Relaxed structures: Al2Ga2SiO8

A uniaxial stress strained Al2Ga2SiO8 along [100]. Positive strain is tensile. Indices refer to the conventional cell of the ordered crystal (C2/m). The atoms and the rest of the lattice relaxed, so that the only stress is the imposed one.

Al2Ga2SiO8 (C2/m), -0.8% uniaxial strain along [100], relaxed in PBEsol (VASP):
{"group": "C2/m", "cell": {"a": 11.901, "b": 2.899, "c": 9.188, "beta": 125.73}, "sites": [["Al", "4i", 0.2461, 0, 0.6399], ["Ga", "4i", 0.041, 0.5, 0.7221], ["O", "4i", 0.0636, 0.5, 0.9383], ["O", "4i", 0.1203, 0, 0.6984], ["O", "4i", 0.1486, 0.5, 0.4654], ["O", "4i", 0.1518, 0, 0.2149], ["Si", "2a", 0, 0, 0]]}

Al2Ga2SiO8 (C2/m), +0.8% uniaxial strain along [100], relaxed in PBEsol (VASP):
{"group": "C2/m", "cell": {"a": 12.093, "b": 2.89, "c": 9.187, "beta": 126.08}, "sites": [["Al", "4i", 0.2458, 0, 0.6409], ["Ga", "4i", 0.0396, 0.5, 0.7195], ["O", "4i", 0.0599, 0.5, 0.9346], ["O", "4i", 0.1193, 0, 0.697], ["O", "4i", 0.1492, 0.5, 0.4651], ["O", "4i", 0.1535, 0, 0.2133], ["Si", "2a", 0, 0, 0]]}

Al2Ga2SiO8 (C2/m), +1.6% uniaxial strain along [100], relaxed in PBEsol (VASP):
{"group": "C2/m", "cell": {"a": 12.189, "b": 2.885, "c": 9.188, "beta": 126.27}, "sites": [["Al", "4i", 0.2455, 0, 0.6413], ["Ga", "4i", 0.0389, 0.5, 0.7183], ["O", "4i", 0.0581, 0.5, 0.9329], ["O", "4i", 0.1188, 0, 0.6965], ["O", "4i", 0.1495, 0.5, 0.4651], ["O", "4i", 0.1543, 0, 0.2126], ["Si", "2a", 0, 0, 0]]}

Al2Ga2SiO8 (C2/m), +1.6% uniaxial strain along [100], other dimensions held, relaxed in PBEsol (VASP):
{"group": "C2/m", "cell": {"a": 12.189, "b": 2.894, "c": 9.238, "beta": 126.34}, "sites": [["Al", "4i", 0.2454, 0, 0.641], ["Ga", "4i", 0.0393, 0.5, 0.7192], ["O", "4i", 0.0582, 0.5, 0.9331], ["O", "4i", 0.1187, 0, 0.6967], ["O", "4i", 0.1495, 0.5, 0.4651], ["O", "4i", 0.1543, 0, 0.2128], ["Si", "2a", 0, 0, 0]]}
